Relaxed structures: MgCN2

In MgCN2, every Mg atom was replaced by Ca or Sn. Each began in the structure of MgCN2, and the atoms and the lattice relaxed within its symmetry.

MgCN2 (P63/mmc), relaxed in r2SCAN (our DFT code):
{"group": "P6_3/mmc", "cell": {"a": 3.262, "c": 9.421}, "sites": [["C", "2c", "1/3", "2/3", 0.25], ["Mg", "2a", 0, 0, 0], ["N", "4f", "1/3", "2/3", 0.1202]]}

MgCN2 (P63/mmc), relaxed in optB88-vdW (CP2K):
{"group": "P6_3/mmc", "cell": {"a": 3.292, "c": 9.488}, "sites": [["C", "2c", "1/3", "2/3", 0.25], ["Mg", "2a", 0, 0, 0], ["N", "4f", "1/3", "2/3", 0.1198]]}

CaCN2 (P63/mmc), relaxed in r2SCAN (our DFT code):
{"group": "P6_3/mmc", "cell": {"a": 3.682, "c": 9.871}, "sites": [["C", "2c", "1/3", "2/3", 0.25], ["Ca", "2a", 0, 0, 0], ["N", "4f", "1/3", "2/3", 0.1256]]}

CaCN2 (P63/mmc), relaxed in optB88-vdW (CP2K):
{"group": "P6_3/mmc", "cell": {"a": 3.683, "c": 9.941}, "sites": [["C", "2c", "1/3", "2/3", 0.25], ["Ca", "2a", 0, 0, 0], ["N", "4f", "1/3", "2/3", 0.1254]]}

SnCN2 (P63/mmc), unstable to distortion according to a learned potential, relaxed in optB88-vdW (CP2K):
{"group": "P6_3/mmc", "cell": {"a": 3.952, "c": 10.112}, "sites": [["C", "2c", "1/3", "2/3", 0.25], ["N", "4f", "1/3", "2/3", 0.1272], ["Sn", "2a", 0, 0, 0]]}
